Relaxed structures: BaCoC2O6

In BaCoC2O6, the spins of the Co atoms were started parallel, alternating in sign from one plane of Co to the next, or absent. Indices refer to the conventional cell of the ordered crystal (R-3m). The atoms, the lattice and the sizes of the moments relaxed in each state.

BaCoC2O6 (R-3m), spins ferromagnetic, unstable to distortion according to a learned potential, relaxed in r2SCAN:
{"group": "R-3m", "cell": {"a": 5.029, "c": 16.663}, "sites": [["Ba", "3a", 0, 0, 0], ["C", "6c", 0, 0, 0.2407], ["Co", "3b", 0, 0, 0.5], ["O", "18h", 0.0387, 0.5194, 0.9102]]}

BaCoC2O6 (R-3m), spins ferromagnetic, unstable to distortion according to a learned potential, relaxed in PBEsol:
{"group": "R-3m", "cell": {"a": 4.997, "c": 16.544}, "sites": [["Ba", "3a", 0, 0, 0], ["C", "6c", 0, 0, 0.241], ["Co", "3b", 0, 0, 0.5], ["O", "18h", 0.0359, 0.5179, 0.9107]]}

BaCoC2O6 (R-3m), spins alternating (0001) planes, relaxed in r2SCAN:
{"group": "R-3m", "cell": {"a": 5.029, "c": 16.664}, "sites": [["Ba", "3a", 0, 0, 0], ["C", "6c", 0, 0, 0.2407], ["Co", "3b", 0, 0, 0.5], ["O", "18h", 0.0387, 0.5194, 0.9102]]}

BaCoC2O6 (R-3m), spins alternating (0001) planes, relaxed in PBEsol:
{"group": "R-3m", "cell": {"a": 4.997, "c": 16.544}, "sites": [["Ba", "3a", 0, 0, 0], ["C", "6c", 0, 0, 0.2409], ["Co", "3b", 0, 0, 0.5], ["O", "18h", 0.0359, 0.5179, 0.9107]]}

BaCoC2O6 (started in R-3m), spins alternating (10-10) planes, relaxed in r2SCAN:
{"group": "C2/m", "cell": {"a": 8.715, "b": 5.009, "c": 6.323, "beta": 117.72}, "sites": [["Ba", "2a", 0, 0, 0], ["C", "4i", 0.2391, 0, 0.7233], ["Co", "2d", 0, 0.5, 0.5], ["O", "4i", 0.1105, 0.5, 0.2664], ["O", "8j", 0.1676, 0.2219, 0.7312]]}

BaCoC2O6 (started in R-3m), spins alternating (10-10) planes, relaxed in PBEsol:
{"group": "C2/m", "cell": {"a": 8.667, "b": 4.97, "c": 6.268, "beta": 117.7}, "sites": [["Ba", "2a", 0, 0, 0], ["C", "4i", 0.2394, 0, 0.7235], ["Co", "2d", 0, 0.5, 0.5], ["O", "4i", 0.1082, 0.5, 0.2635], ["O", "8j", 0.167, 0.2243, 0.7312]]}

BaCoC2O6 (started in R-3m), spins alternating (10-11) planes, relaxed in r2SCAN:
{"group": "C2/m", "cell": {"a": 8.715, "b": 5.009, "c": 6.323, "beta": 117.73}, "sites": [["Ba", "2a", 0, 0, 0], ["C", "4i", 0.2391, 0, 0.7233], ["Co", "2d", 0, 0.5, 0.5], ["O", "4i", 0.1105, 0.5, 0.2664], ["O", "8j", 0.1676, 0.2219, 0.7312]]}

BaCoC2O6 (started in R-3m), spins alternating (10-11) planes, relaxed in PBEsol:
{"group": "C2/m", "cell": {"a": 8.667, "b": 4.97, "c": 6.268, "beta": 117.7}, "sites": [["Ba", "2a", 0, 0, 0], ["C", "4i", 0.2394, 0, 0.7235], ["Co", "2d", 0, 0.5, 0.5], ["O", "4i", 0.1082, 0.5, 0.2635], ["O", "8j", 0.167, 0.2243, 0.7312]]}

BaCoC2O6 (R-3m), no spin, relaxed in r2SCAN:
{"group": "R-3m", "cell": {"a": 4.937, "c": 16.576}, "sites": [["Ba", "3a", 0, 0, 0], ["C", "6c", 0, 0, 0.2376], ["Co", "3b", 0, 0, 0.5], ["O", "18h", 0.0322, 0.5161, 0.9083]]}

BaCoC2O6 (R-3m), no spin, relaxed in PBEsol:
{"group": "R-3m", "cell": {"a": 4.91, "c": 16.414}, "sites": [["Ba", "3a", 0, 0, 0], ["C", "6c", 0, 0, 0.2376], ["Co", "3b", 0, 0, 0.5], ["O", "18h", 0.0297, 0.5148, 0.9087]]}
